CoNi2Sn8 (P-1)

The starting structure is a calculated one from the Alexandria database (agm005998640).

r2SCAN: meta-GGA DFT, gave the structure
HSE06: hybrid DFT, relaxed for itself
PBEsol: plane-wave DFT, relaxed for itself
MACE-MPA-0: machine-learned potential, relaxed for itself

Computing times, on virtual CPUs of a shared Intel Xeon server
Method | k-points | One run
r2SCAN | 6×5×4 | 3 min on 2 CPUs
PBEsol | 6×5×4 | 2.2 min on 1 CPU
r2SCAN (second run) | 6×5×4 | 3.3 min on 1 CPU
HSE06 | 6×5×4 | 3.1 min on 6 CPUs
MACE-MPA-0 | n/a | under 1 s on 1 CPU
One run is the wall time to compute the 11-atom cell from scratch, at fixed geometry with those k-points, plus any analysis of its bands, orbitals and charges, which differs between methods.

The properties listed below are for a state with no moment on Co or Ni. HSE06 tends to make a metal's bands too wide and its moments too large, so a GGA is often nearer to measurement. The density of states is a broadened average over interpolated bands, and can be 20% or more from the value at the Fermi level itself.

The crystal is triclinic (P-1). Its primitive cell in extended XYZ format, in Å:
11
Lattice="5.2438 -0.0248 -0.0148 2.0192 6.2959 -0.0114 0.7315 1.74 7.2278" pbc="T T T"
Co 0 0 0
Ni 2.704 2.625 2.869
Ni 5.29 5.386 4.333
Sn 1.557 1.839 0.639
Sn 6.438 6.173 6.562
Sn 2.631 4.967 4.069
Sn 5.364 3.045 3.133
Sn 2.044 1.352 5.043
Sn 5.951 6.66 2.158
Sn 3.303 4.498 1.128
Sn 4.692 3.513 6.073

At 0 K, PBEsol finds no imaginary vibration at the zone centre. In r2SCAN it is unstable against its elements.

Formation energy (eV/atom): r2SCAN gives 0.047, HSE06 gives 0.016, PBEsol gives −0.104, MACE-MPA-0 gives −0.050
Volume per atom (Å³): r2SCAN gives 21.74, HSE06 gives 21.54, PBEsol gives 21.33, MACE-MPA-0 gives 22.13
Bulk modulus (GPa): r2SCAN gives 78, PBEsol gives 82, MACE-MPA-0 gives 72
Density of states within 0.4 eV of E_F (states/eV per atom): r2SCAN gives 0.44, HSE06 gives 0.34, PBEsol gives 0.48
Shear modulus (GPa): r2SCAN gives 31, PBEsol gives 29, MACE-MPA-0 gives 18
Debye temperature from elasticity (K): r2SCAN gives 238, PBEsol gives 231, MACE-MPA-0 gives 183

It has no band gap in r2SCAN. It has none in HSE06 either.